Crystal record: SrPbO3 (P3m1)

SrPbO3 was modelled from SrCeO3 (P3m1; itself made from Tb2O3 by substitution) by replacing Ce by Pb.

PBE: plane-wave DFT (GPAW), gave the structure
MACE-MPA-0: machine-learned potential, relaxed for itself
PBEsol: plane-wave DFT (VASP), relaxed for itself

Computing times, on virtual CPUs of a shared server
Method | k-points | One run
PBE (GPAW) | 10×10×6 | 2.3 min on 2 CPUs
PBEsol (VASP) | 10×10×6 | not given
SCAN (VASP) | 10×10×6 | not given
MACE-MPA-0 | n/a | under 1 s on 1 CPU
One run is the wall time to compute the 5-atom cell from scratch, at fixed geometry with those k-points, plus any analysis of its bands, orbitals and charges, which differs between methods.

A machine-learned potential finds that this structure, once disturbed, distorts and gains at least 153 meV per atom. The density of states is a broadened average over interpolated bands, and can be 20% or more from the value at the Fermi level itself. The orbitals' densities at the program's own Fermi level add up to more than the PBE density of states. Two such values in three are over 10% too low, and some by half.

Property | Method and value
Formation energy (eV/atom) | PBE gives −1.526, MACE-MPA-0 gives −1.689, PBEsol gives −1.673
Volume per atom (Å³) | PBE gives 15.43, MACE-MPA-0 gives 15.56, PBEsol gives 14.80
Density of states at E_F (states/eV per atom) | PBE gives 0.06, PBEsol gives 0.06

It has no band gap in PBE, and the states at the Fermi level are mainly O p.

A sample of this composition has been made, with a cell that fits Pnma (Ksepko et al., 2023).

At 0 K, MACE-MPA-0 finds it unstable against strain.

The crystal is trigonal (P3m1). Its primitive cell in extended XYZ format, in Å:
5
Lattice="3.8204 0 0 -1.9102 3.3086 0 0 0 6.1047" pbc="T T T"
O 0 0 1.944
O 1.91 1.103 3.733
O 0 2.206 0.222
Sr 0 0 4.717
Pb 1.91 1.103 1.594